Relaxed structures: H3TeCCl3

A uniaxial stress strained H3TeCCl3 along [010]. Positive strain is tensile. The atoms and the rest of the lattice relaxed, so that the only stress is the imposed one.

H3TeCCl3 (P21/c), relaxed in r2SCAN+D3(BJ) (VASP) (doubtful):
{"group": "P2_1/c", "cell": {"a": 10.269, "b": 6.318, "c": 10.599, "beta": 120.82}, "sites": [["C", "4e", 0.2217, 0.0441, 0.6806], ["Cl", "4e", 0.1554, 0.0386, 0.346], ["Cl", "4e", 0.159, 0.589, 0.5165], ["Cl", "4e", 0.4961, 0.2469, 0.6316], ["H", "4e", 0.1366, 0.1499, 0.5991], ["H", "4e", 0.1719, 0.5772, 0.2158], ["H", "4e", 0.31, 0.1313, 0.7735], ["Te", "4e", 0.3252, 0.6157, 0.0787]]}

H3TeCCl3 (P21/c), relaxed in rev-vdW-DF2 (VASP):
{"group": "P2_1/c", "cell": {"a": 10.185, "b": 6.37, "c": 10.546, "beta": 119.98}, "sites": [["C", "4e", 0.2151, 0.0364, 0.6774], ["Cl", "4e", 0.1589, 0.0363, 0.343], ["Cl", "4e", 0.161, 0.5813, 0.5109], ["Cl", "4e", 0.4966, 0.2455, 0.6326], ["H", "4e", 0.1358, 0.1492, 0.5971], ["H", "4e", 0.1572, 0.5862, 0.2043], ["H", "4e", 0.3027, 0.1153, 0.776], ["Te", "4e", 0.327, 0.6195, 0.0773]]}

H3TeCCl3 (P21/c), -2% uniaxial strain along [010], relaxed in r2SCAN+D3(BJ) (VASP):
{"group": "P2_1/c", "cell": {"a": 10.332, "b": 6.194, "c": 10.661, "beta": 120.75}, "sites": [["C", "4e", 0.218, 0.0357, 0.6753], ["Cl", "4e", 0.1588, 0.0348, 0.3449], ["Cl", "4e", 0.159, 0.5758, 0.512], ["Cl", "4e", 0.497, 0.2439, 0.6336], ["H", "4e", 0.1299, 0.1374, 0.5925], ["H", "4e", 0.1729, 0.5904, 0.2134], ["H", "4e", 0.303, 0.1313, 0.7654], ["Te", "4e", 0.3249, 0.6236, 0.0765]]}

H3TeCCl3 (P21/c), -2% uniaxial strain along [010], relaxed in rev-vdW-DF2 (VASP):
{"group": "P2_1/c", "cell": {"a": 10.287, "b": 6.242, "c": 10.609, "beta": 120.19}, "sites": [["C", "4e", 0.2143, 0.0335, 0.6754], ["Cl", "4e", 0.1594, 0.0332, 0.3428], ["Cl", "4e", 0.1603, 0.5715, 0.5103], ["Cl", "4e", 0.4972, 0.2447, 0.6326], ["H", "4e", 0.1278, 0.1369, 0.5916], ["H", "4e", 0.1664, 0.5936, 0.2112], ["H", "4e", 0.2992, 0.1271, 0.7676], ["Te", "4e", 0.3261, 0.6249, 0.0768]]}

H3TeCCl3 (P21/c), -1% uniaxial strain along [010], relaxed in r2SCAN+D3(BJ) (VASP):
{"group": "P2_1/c", "cell": {"a": 10.322, "b": 6.258, "c": 10.635, "beta": 120.98}, "sites": [["C", "4e", 0.2212, 0.0428, 0.6789], ["Cl", "4e", 0.1558, 0.0368, 0.3455], ["Cl", "4e", 0.1589, 0.5842, 0.516], ["Cl", "4e", 0.4962, 0.2465, 0.6315], ["H", "4e", 0.133, 0.1443, 0.5959], ["H", "4e", 0.1758, 0.5803, 0.2179], ["H", "4e", 0.3079, 0.1367, 0.769], ["Te", "4e", 0.3249, 0.6183, 0.0783]]}

H3TeCCl3 (P21/c), -1% uniaxial strain along [010], relaxed in rev-vdW-DF2 (VASP):
{"group": "P2_1/c", "cell": {"a": 10.234, "b": 6.306, "c": 10.572, "beta": 120.02}, "sites": [["C", "4e", 0.2153, 0.0361, 0.677], ["Cl", "4e", 0.1591, 0.0348, 0.343], ["Cl", "4e", 0.1602, 0.5771, 0.5109], ["Cl", "4e", 0.4969, 0.2449, 0.6325], ["H", "4e", 0.1353, 0.1488, 0.5964], ["H", "4e", 0.1588, 0.5881, 0.2049], ["H", "4e", 0.3024, 0.1173, 0.7746], ["Te", "4e", 0.3264, 0.6218, 0.0771]]}

H3TeCCl3 (P21/c), +1% uniaxial strain along [010], relaxed in r2SCAN+D3(BJ) (VASP):
{"group": "P2_1/c", "cell": {"a": 10.195, "b": 6.384, "c": 10.56, "beta": 120.48}, "sites": [["C", "4e", 0.2202, 0.0408, 0.68], ["Cl", "4e", 0.157, 0.0394, 0.3458], ["Cl", "4e", 0.1598, 0.5909, 0.5141], ["Cl", "4e", 0.4962, 0.2454, 0.6333], ["H", "4e", 0.1403, 0.153, 0.6009], ["H", "4e", 0.1637, 0.5789, 0.2085], ["H", "4e", 0.3093, 0.1187, 0.7773], ["Te", "4e", 0.3259, 0.6154, 0.078]]}

H3TeCCl3 (P21/c), +1% uniaxial strain along [010], relaxed in rev-vdW-DF2 (VASP):
{"group": "P2_1/c", "cell": {"a": 10.163, "b": 6.433, "c": 10.519, "beta": 120.07}, "sites": [["C", "4e", 0.2172, 0.0403, 0.6804], ["Cl", "4e", 0.157, 0.0378, 0.3437], ["Cl", "4e", 0.1612, 0.5875, 0.5134], ["Cl", "4e", 0.4962, 0.2467, 0.6314], ["H", "4e", 0.1385, 0.1535, 0.6004], ["H", "4e", 0.1582, 0.58, 0.207], ["H", "4e", 0.3062, 0.1166, 0.7795], ["Te", "4e", 0.3272, 0.6158, 0.0787]]}

H3TeCCl3 (P21/c), +2% uniaxial strain along [010], relaxed in r2SCAN+D3(BJ) (VASP) (doubtful):
{"group": "P2_1/c", "cell": {"a": 10.141, "b": 6.447, "c": 10.528, "beta": 120.31}, "sites": [["C", "4e", 0.22, 0.0404, 0.6807], ["Cl", "4e", 0.1574, 0.0404, 0.3461], ["Cl", "4e", 0.1602, 0.5947, 0.5141], ["Cl", "4e", 0.4961, 0.2456, 0.6337], ["H", "4e", 0.1412, 0.1534, 0.6024], ["H", "4e", 0.1615, 0.578, 0.2076], ["H", "4e", 0.3095, 0.1151, 0.7793], ["Te", "4e", 0.3265, 0.6137, 0.0784]]}

H3TeCCl3 (P21/c), +2% uniaxial strain along [010], relaxed in rev-vdW-DF2 (VASP):
{"group": "P2_1/c", "cell": {"a": 10.114, "b": 6.497, "c": 10.489, "beta": 119.9}, "sites": [["C", "4e", 0.2169, 0.0394, 0.6808], ["Cl", "4e", 0.1577, 0.0386, 0.3438], ["Cl", "4e", 0.1618, 0.591, 0.513], ["Cl", "4e", 0.496, 0.2463, 0.6319], ["H", "4e", 0.1396, 0.1535, 0.6016], ["H", "4e", 0.1559, 0.5795, 0.2056], ["H", "4e", 0.3062, 0.1124, 0.7813], ["Te", "4e", 0.3278, 0.6144, 0.0788]]}

H3TeCCl3 (P21/c), +2% uniaxial strain along [010], other dimensions held, relaxed in r2SCAN+D3(BJ) (VASP):
{"group": "P2_1/c", "cell": {"a": 10.272, "b": 6.447, "c": 10.592, "beta": 120.81}, "sites": [["C", "4e", 0.2229, 0.0413, 0.6813], ["Cl", "4e", 0.1567, 0.0401, 0.3466], ["Cl", "4e", 0.16, 0.5951, 0.5148], ["Cl", "4e", 0.4964, 0.2426, 0.6339], ["H", "4e", 0.1444, 0.1541, 0.6028], ["H", "4e", 0.1653, 0.5763, 0.2087], ["H", "4e", 0.3126, 0.1163, 0.7793], ["Te", "4e", 0.3259, 0.6146, 0.0786]]}

H3TeCCl3 (P21/c), +2% uniaxial strain along [010], other dimensions held, relaxed in rev-vdW-DF2 (VASP):
{"group": "P2_1/c", "cell": {"a": 10.185, "b": 6.497, "c": 10.546, "beta": 119.97}, "sites": [["C", "4e", 0.2181, 0.0395, 0.6812], ["Cl", "4e", 0.1582, 0.0387, 0.3454], ["Cl", "4e", 0.1621, 0.5913, 0.5141], ["Cl", "4e", 0.4963, 0.2451, 0.6329], ["H", "4e", 0.1407, 0.153, 0.6022], ["H", "4e", 0.1581, 0.5795, 0.2065], ["H", "4e", 0.307, 0.1132, 0.7808], ["Te", "4e", 0.3276, 0.6148, 0.0792]]}
